Relaxed structures: AlNbO4

Films of AlNbO4 with (001) faces were cut to different thicknesses. Each has the bulk's composition, and bare surfaces. Indices refer to the conventional cell of the ordered crystal (C2/m). The in-plane lattice was held at the bulk's, and all atoms relaxed.

The (001) surface of AlNbO4 (C2/m), 6.2 Å film, relaxed in PBE (VASP):
12
Lattice="6.4119 -0.0002 0 -1.12 3.6207 0 0 0 17.4929" pbc="T T F"
O 4.383 3.339 6.434
O 2.804 0.867 6.598
O 0.738 2.212 6.627
Al 2.651 2.803 6.854
Nb 0.785 0.243 7.02
O 2.718 2.824 8.683
O 0.667 0.206 8.81
Nb 2.599 2.788 10.473
Al 0.734 0.227 10.639
O 2.646 0.818 10.866
O 0.581 2.163 10.895
O 4.293 3.311 11.059

The (001) surface of AlNbO4 (C2/m), 12.4 Å film, relaxed in PBE (VASP):
24
Lattice="6.4119 -0.0002 0 -1.12 3.6207 0 0 0 23.7151" pbc="T T F"
O 4.388 3.341 6.434
O 2.781 0.86 6.544
O 0.724 2.208 6.68
Al 2.641 2.8 6.803
Nb 0.774 0.239 7.064
O 2.737 2.83 8.62
O 0.655 0.203 8.862
Nb 2.604 2.789 10.41
O 2.662 0.823 10.597
Al 0.792 0.245 10.731
O 0.574 2.161 10.969
O 4.315 3.318 10.993
O 0.903 0.279 12.746
O 2.453 2.742 12.722
Al 0.685 2.195 12.984
O 5.226 1.617 13.118
Nb 4.164 3.272 13.305
O 0.821 2.238 14.853
O 4.032 3.231 15.095
Nb 0.702 2.201 16.651
Al 4.127 3.26 16.912
O 0.752 0.233 17.036
O 5.107 1.58 17.171
O 2.38 2.72 17.281

The (001) surface of AlNbO4 (C2/m), 18.7 Å film, relaxed in PBE (VASP):
36
Lattice="6.4119 -0.0002 0 -1.12 3.6207 0 0 0 29.9372" pbc="T T F"
O 4.39 3.341 6.429
O 2.782 0.861 6.542
O 0.726 2.208 6.676
Al 2.643 2.801 6.802
Nb 0.775 0.24 7.06
O 2.74 2.831 8.618
O 0.654 0.202 8.857
Nb 2.609 2.791 10.409
O 2.66 0.823 10.595
Al 0.787 0.244 10.724
O 0.57 2.16 10.965
O 4.315 3.318 10.991
O 0.893 0.276 12.737
O 2.457 2.743 12.722
Al 0.68 2.194 12.954
O 5.218 1.614 13.131
Nb 4.159 3.27 13.333
O 0.833 2.241 14.809
O 4.028 3.23 15.128
Nb 0.702 2.201 16.604
O 0.762 0.236 16.806
Al 4.18 3.277 16.983
O 5.088 1.574 17.201
O 2.404 2.727 17.215
O 0.546 2.152 18.947
O 4.29 3.311 18.972
Al 5.193 1.606 19.213
O 3.321 1.027 19.342
Nb 2.251 2.68 19.528
O 5.327 1.648 21.08
O 2.121 2.64 21.319
Nb 5.205 1.61 22.877
Al 2.218 2.67 23.135
O 4.135 3.262 23.261
O 3.198 0.989 23.395
O 0.471 2.129 23.508
